Relaxed structures: Sn2SiGe3

In Sn2SiGe3, every Sn atom was replaced by Ta or Pb. Each began in the structure of Sn2SiGe3, and the atoms and the lattice relaxed within its symmetry.

Sn2SiGe3 (P3m1), relaxed in PBE:
{"group": "P3m1", "cell": {"a": 4.221, "c": 21.119}, "sites": [["Ge", "1a", 0, 0, 0.1523], ["Ge", "1a", 0, 0, 0.3395], ["Ge", "1c", "2/3", "1/3", 0.0029], ["Ge", "1c", "2/3", "1/3", 0.3025], ["Ge", "1c", "2/3", "1/3", 0.514], ["Ge", "1c", "2/3", "1/3", 0.632], ["Si", "1a", 0, 0, 0.0359], ["Si", "1c", "2/3", "1/3", 0.1862], ["Sn", "1a", 0, 0, 0.4672], ["Sn", "1a", 0, 0, 0.6786], ["Sn", "1a", 0, 0, 0.8135], ["Sn", "1c", "2/3", "1/3", 0.8754]]}

Pb2SiGe3 (P3m1), unstable to distortion according to a learned potential, relaxed in PBE:
{"group": "P3m1", "cell": {"a": 4.017, "c": 24.369}, "sites": [["Ge", "1a", 0, 0, 0.1615], ["Ge", "1a", 0, 0, 0.3295], ["Ge", "1c", "2/3", "1/3", 0.0282], ["Ge", "1c", "2/3", "1/3", 0.2942], ["Ge", "1c", "2/3", "1/3", 0.5011], ["Ge", "1c", "2/3", "1/3", 0.6009], ["Pb", "1a", 0, 0, 0.4438], ["Pb", "1a", 0, 0, 0.6669], ["Pb", "1a", 0, 0, 0.8088], ["Pb", "1c", "2/3", "1/3", 0.9108], ["Si", "1a", 0, 0, 0.0605], ["Si", "1c", "2/3", "1/3", 0.194]]}

Pb2SiGe3 (P3m1), held on the lattice of Sn2SiGe3, relaxed in PBE:
{"group": "P3m1", "cell": {"a": 4.209, "c": 21.247}, "sites": [["Ge", "1a", 0, 0, 0.1571], ["Ge", "1a", 0, 0, 0.3306], ["Ge", "1c", "2/3", "1/3", 0.0199], ["Ge", "1c", "2/3", "1/3", 0.2981], ["Ge", "1c", "2/3", "1/3", 0.5088], ["Ge", "1c", "2/3", "1/3", 0.6222], ["Pb", "1a", 0, 0, 0.4578], ["Pb", "1a", 0, 0, 0.6734], ["Pb", "1a", 0, 0, 0.8123], ["Pb", "1c", "2/3", "1/3", 0.8913], ["Si", "1a", 0, 0, 0.0439], ["Si", "1c", "2/3", "1/3", 0.1845]]}
